Relaxed structures: PtAu

One point defect at a time was put into PtAu: Pt vacancy; Au-on-Pt antisite; N interstitial. The perfect cell has 32 atoms. Its lattice was held, and the atoms relaxed.

A neutral Pt vacancy in PtAu (R-3m), 32-atom cell, relaxed in r2SCAN (VASP):
{"group": "R-3m", "cell": {"a": 11.317, "c": 14.138}, "sites": [["Au", "3a", 0, 0, 0], ["Au", "9e", 0, 0.5, 0], ["Au", "18f", 0, 0.2498, 0], ["Au", "18h", 0.0821, 0.1641, 0.66], ["Pt", "9d", 0, 0.5, 0.5], ["Pt", "18g", 0, 0.2517, 0.5], ["Pt", "18h", 0.0831, 0.1662, 0.1691]]}

A neutral Pt vacancy in PtAu (R-3m), 32-atom cell, relaxed in PBEsol (Quantum ESPRESSO):
{"group": "R-3m", "cell": {"a": 11.225, "c": 13.989}, "sites": [["Au", "3a", 0, 0, 0], ["Au", "9e", 0, 0.5, 0], ["Au", "18f", 0, 0.2499, 0], ["Au", "18h", 0.0821, 0.1642, 0.6609], ["Pt", "9d", 0, 0.5, 0.5], ["Pt", "18g", 0, 0.2509, 0.5], ["Pt", "18h", 0.0832, 0.1665, 0.1688]]}

A neutral N interstitial in PtAu (R-3m), 32-atom cell, relaxed in r2SCAN (VASP):
{"group": "R3m", "cell": {"a": 11.317, "c": 14.138}, "sites": [["Au", "3a", 0, 0, 0.514], ["Au", "9b", 0.0017, 0.5008, 0.494], ["Au", "9b", 0.0837, 0.1673, 0.1629], ["Au", "9b", 0.1669, 0.0835, 0.8294], ["Au", "18c", 0.0001, 0.2503, 0.4961], ["N", "3a", 0, 0, 0.367], ["Pt", "3a", 0, 0, 0.9965], ["Pt", "9b", 0.085, 0.17, 0.6665], ["Pt", "9b", 0.1677, 0.3353, 0.3291], ["Pt", "9b", 0.1871, 0.0936, 0.3263], ["Pt", "18c", 0.0879, 0.4187, 0.6619]]}

A neutral N interstitial in PtAu (R-3m), 32-atom cell, relaxed in PBEsol (Quantum ESPRESSO):
{"group": "R3m", "cell": {"a": 11.225, "c": 13.989}, "sites": [["Au", "3a", 0, 0, 0.5132], ["Au", "9b", 0.0018, 0.5009, 0.494], ["Au", "9b", 0.0836, 0.1673, 0.163], ["Au", "9b", 0.1669, 0.0834, 0.8295], ["Au", "18c", 0, 0.2502, 0.4961], ["N", "3a", 0, 0, 0.3667], ["Pt", "3a", 0, 0, 0.9966], ["Pt", "9b", 0.0848, 0.1696, 0.6664], ["Pt", "9b", 0.1676, 0.3352, 0.3292], ["Pt", "9b", 0.1873, 0.0937, 0.3262], ["Pt", "18c", 0.0878, 0.4185, 0.662]]}
